Relaxed structures: Pb7STe6

In Pb7STe6, one Pb atom in 21 (site 4 of 4) was replaced by Na or Sn. All runs used one cell of 42 atoms, in which the atoms and the lattice relaxed.

Pb7STe6 (started in C2/m), relaxed in HSE06:
{"group": "R-3m", "cell": {"a": 4.551, "c": 78.055}, "sites": [["Pb", "3a", 0, 0, 0], ["Pb", "6c", 0, 0, 0.1468], ["Pb", "6c", 0, 0, 0.2845], ["Pb", "6c", 0, 0, 0.4311], ["S", "3b", 0, 0, 0.5], ["Te", "6c", 0, 0, 0.0733], ["Te", "6c", 0, 0, 0.2112], ["Te", "6c", 0, 0, 0.3577]]}

Na substituting for Pb (site 4 of 4) in Pb7STe6 (C2/m), 1 in 21, relaxed in r2SCAN:
{"group": "C2/m", "cell": {"a": 7.889, "b": 13.608, "c": 26.193, "beta": 95.88}, "sites": [["Na", "2a", 0, 0, 0], ["Pb", "4g", 0, 0.333, 0], ["Pb", "4i", 0.0714, 0.5, 0.708], ["Pb", "4i", 0.1464, 0, 0.4399], ["Pb", "4i", 0.2115, 0.5, 0.144], ["Pb", "8j", 0.0685, 0.1655, 0.708], ["Pb", "8j", 0.1464, 0.3331, 0.4403], ["Pb", "8j", 0.216, 0.1677, 0.1442], ["S", "2d", 0, 0.5, 0.5], ["S", "4h", 0, 0.1669, 0.5], ["Te", "4i", 0.0726, 0, 0.2204], ["Te", "4i", 0.1421, 0.5, 0.9272], ["Te", "4i", 0.2116, 0, 0.6332], ["Te", "8j", 0.0733, 0.3333, 0.2196], ["Te", "8j", 0.1428, 0.167, 0.927], ["Te", "8j", 0.2111, 0.3334, 0.6332]]}

Na substituting for Pb (site 4 of 4) in Pb7STe6 (C2/m), 1 in 21, relaxed in PBEsol:
{"group": "C2/m", "cell": {"a": 7.784, "b": 13.417, "c": 25.842, "beta": 95.92}, "sites": [["Na", "2a", 0, 0, 0], ["Pb", "4g", 0, 0.3331, 0], ["Pb", "4i", 0.0708, 0.5, 0.7077], ["Pb", "4i", 0.1464, 0, 0.4404], ["Pb", "4i", 0.2125, 0.5, 0.1443], ["Pb", "8j", 0.0686, 0.1659, 0.7076], ["Pb", "8j", 0.1467, 0.3332, 0.4408], ["Pb", "8j", 0.2157, 0.1673, 0.1446], ["S", "2d", 0, 0.5, 0.5], ["S", "4h", 0, 0.1664, 0.5], ["Te", "4i", 0.0725, 0, 0.2203], ["Te", "4i", 0.1421, 0.5, 0.9272], ["Te", "4i", 0.212, 0, 0.633], ["Te", "8j", 0.0734, 0.3334, 0.2198], ["Te", "8j", 0.1428, 0.167, 0.927], ["Te", "8j", 0.2109, 0.3333, 0.633]]}

Na substituting for Pb (site 4 of 4) in Pb7STe6 (C2/m), 1 in 21, relaxed in HSE06:
{"group": "C2/m", "cell": {"a": 7.847, "b": 13.622, "c": 26.084, "beta": 95.68}, "sites": [["Na", "2a", 0, 0, 0], ["Pb", "4g", 0, 0.3334, 0], ["Pb", "4i", 0.0713, 0.5, 0.7082], ["Pb", "4i", 0.1464, 0, 0.4396], ["Pb", "4i", 0.2125, 0.5, 0.1441], ["Pb", "8j", 0.0683, 0.1657, 0.7083], ["Pb", "8j", 0.147, 0.3335, 0.44], ["Pb", "8j", 0.2158, 0.1678, 0.144], ["S", "2d", 0, 0.5, 0.5], ["S", "4h", 0, 0.1662, 0.5], ["Te", "4i", 0.0738, 0, 0.2202], ["Te", "4i", 0.1411, 0.5, 0.927], ["Te", "4i", 0.2111, 0, 0.6334], ["Te", "8j", 0.073, 0.3333, 0.2194], ["Te", "8j", 0.1429, 0.1671, 0.9271], ["Te", "8j", 0.2111, 0.3331, 0.6335]]}

Sn substituting for Pb (site 4 of 4) in Pb7STe6 (C2/m), 1 in 21, relaxed in r2SCAN:
{"group": "C2/m", "cell": {"a": 7.893, "b": 13.676, "c": 26.157, "beta": 95.81}, "sites": [["Pb", "4g", 0, 0.3333, 0], ["Pb", "4i", 0.0696, 0.5, 0.7071], ["Pb", "4i", 0.1466, 0, 0.4404], ["Pb", "4i", 0.2135, 0.5, 0.1457], ["Pb", "8j", 0.0687, 0.1665, 0.707], ["Pb", "8j", 0.1469, 0.3334, 0.4405], ["Pb", "8j", 0.2161, 0.1675, 0.1458], ["S", "2d", 0, 0.5, 0.5], ["S", "4h", 0, 0.1666, 0.5], ["Sn", "2a", 0, 0, 0], ["Te", "4i", 0.0729, 0, 0.2188], ["Te", "4i", 0.1477, 0.5, 0.9279], ["Te", "4i", 0.2112, 0, 0.6335], ["Te", "8j", 0.0733, 0.3334, 0.2195], ["Te", "8j", 0.1401, 0.1642, 0.9279], ["Te", "8j", 0.2111, 0.3333, 0.6335]]}

Sn substituting for Pb (site 4 of 4) in Pb7STe6 (C2/m), 1 in 21, relaxed in PBEsol:
{"group": "C2/m", "cell": {"a": 7.784, "b": 13.49, "c": 25.806, "beta": 95.83}, "sites": [["Pb", "4g", 0, 0.3333, 0], ["Pb", "4i", 0.07, 0.5, 0.7067], ["Pb", "4i", 0.1467, 0, 0.441], ["Pb", "4i", 0.213, 0.5, 0.1459], ["Pb", "8j", 0.0684, 0.1663, 0.7067], ["Pb", "8j", 0.147, 0.3334, 0.441], ["Pb", "8j", 0.2164, 0.1678, 0.1459], ["S", "2d", 0, 0.5, 0.5], ["S", "4h", 0, 0.1662, 0.5], ["Sn", "2a", 0, 0, 0], ["Te", "4i", 0.073, 0, 0.2188], ["Te", "4i", 0.1478, 0.5, 0.9279], ["Te", "4i", 0.2115, 0, 0.6332], ["Te", "8j", 0.0733, 0.3333, 0.2198], ["Te", "8j", 0.14, 0.164, 0.9279], ["Te", "8j", 0.2108, 0.3331, 0.6332]]}

Sn substituting for Pb (site 4 of 4) in Pb7STe6 (C2/m), 1 in 21, relaxed in HSE06:
{"group": "C2/m", "cell": {"a": 7.873, "b": 13.638, "c": 26.122, "beta": 95.77}, "sites": [["Pb", "4g", 0, 0.3333, 0], ["Pb", "4i", 0.0695, 0.5, 0.7073], ["Pb", "4i", 0.1469, 0, 0.4401], ["Pb", "4i", 0.2137, 0.5, 0.1457], ["Pb", "8j", 0.0689, 0.1664, 0.7074], ["Pb", "8j", 0.1467, 0.3333, 0.4402], ["Pb", "8j", 0.216, 0.1675, 0.1456], ["S", "2d", 0, 0.5, 0.5], ["S", "4h", 0, 0.1668, 0.5], ["Sn", "2a", 0, 0, 0], ["Te", "4i", 0.0729, 0, 0.2186], ["Te", "4i", 0.1475, 0.5, 0.928], ["Te", "4i", 0.2115, 0, 0.6339], ["Te", "8j", 0.0731, 0.3333, 0.2193], ["Te", "8j", 0.1403, 0.1642, 0.928], ["Te", "8j", 0.2112, 0.3332, 0.6339]]}
